Relaxed structures: Cd2Nb2O7

In Cd2Nb2O7, every Nb atom was replaced by Sb or Ta. Each began in the structure of Cd2Nb2O7, and the atoms and the lattice relaxed within its symmetry.

Cd2Nb2O7 (Fd-3m), relaxed in PBEsol (VASP):
{"group": "Fd-3m", "origin": 2, "cell": {"a": 10.37}, "sites": [["Cd", "16c", 0, 0, 0], ["Nb", "16d", 0, 0, 0.5], ["O", "8a", 0.125, 0.125, 0.125], ["O", "48f", 0.0681, 0.375, 0.875]]}

Cd2Ta2O7 (Fd-3m), relaxed in PBEsol (VASP):
{"group": "Fd-3m", "origin": 2, "cell": {"a": 10.394}, "sites": [["Cd", "16c", 0, 0, 0], ["O", "8a", 0.125, 0.125, 0.125], ["O", "48f", 0.0681, 0.375, 0.875], ["Ta", "16d", 0, 0, 0.5]]}
